Relaxed structures: MgLa2P2

The outermost plane of La on both faces of a (100) film of MgLa2P2 was replaced by Sc, Y or Sm. The film has 15 atoms in its cell. They relaxed, at the in-plane lattice that an earlier step gave it.

A (100) film of MgLa2P2, about 12 Å thick (on the ordered crystal's own axes), relaxed in PBEsol:
15
Lattice="7.6563 0 0 0 3.987 0 0 0 23.0971" pbc="T T F"
La 4.757 0 6.545
P 2.703 1.994 6.637
Mg 0.243 1.994 7.719
P 5.204 1.994 8.746
La 2.727 0 8.975
La 6.534 0 10.32
P 1.231 1.994 10.38
Mg 3.828 1.994 11.549
P 6.425 1.994 12.717
La 1.122 0 12.777
La 4.929 0 14.122
P 2.452 1.994 14.351
Mg 7.413 1.994 15.378
P 4.953 1.994 16.46
La 2.899 0 16.552

A (100) film of MgLa2P2, about 12 Å thick (on the ordered crystal's own axes), with Sc for the outermost La, relaxed in PBEsol:
15
Lattice="7.6563 0 0 0 3.987 0 0 0 23.0073" pbc="T T F"
Sc 5.59 0 6.95
P 3.929 1.994 6.928
Mg 0.201 1.994 7.734
P 5.142 1.994 8.79
La 2.81 0 8.869
P 1.225 1.994 10.292
La 6.541 0 10.352
Mg 3.828 1.994 11.504
La 1.116 0 12.656
P 6.431 1.994 12.715
La 4.846 0 14.138
P 2.514 1.994 14.217
Mg 7.455 1.994 15.274
Sc 2.066 0 16.058
P 3.727 1.994 16.079

A (100) film of MgLa2P2, about 12 Å thick (on the ordered crystal's own axes), with Y for the outermost La, relaxed in PBEsol:
15
Lattice="7.6563 0 0 0 3.987 0 0 0 23.0073" pbc="T T F"
Y 5.644 0 6.744
P 3.793 1.994 6.949
Mg 0.36 1.994 7.688
P 5.142 1.994 8.741
La 2.833 0 8.923
La 6.548 0 10.32
P 1.23 1.994 10.317
Mg 3.828 1.994 11.504
La 1.109 0 12.688
P 6.426 1.994 12.69
La 4.823 0 14.084
P 2.515 1.994 14.266
Mg 7.296 1.994 15.32
P 3.864 1.994 16.058
Y 2.012 0 16.263

A (100) film of MgLa2P2, about 12 Å thick (on the ordered crystal's own axes), with Sm for the outermost La, spin-polarized, relaxed in PBEsol:
15
Lattice="7.6563 0 0 0 3.987 0 0 0 23.0073" pbc="T T F"
Sm 4.688 0 6.46
P 2.615 1.994 6.65
Mg 0.247 1.994 7.727
P 5.281 1.994 8.596
La 2.792 0 8.892
La 6.544 0 10.269
P 1.248 1.994 10.331
Mg 3.828 1.994 11.504
La 1.113 0 12.739
P 6.408 1.994 12.676
La 4.864 0 14.115
P 2.375 1.994 14.411
Mg 7.41 1.994 15.281
P 5.042 1.994 16.357
Sm 2.968 0 16.547
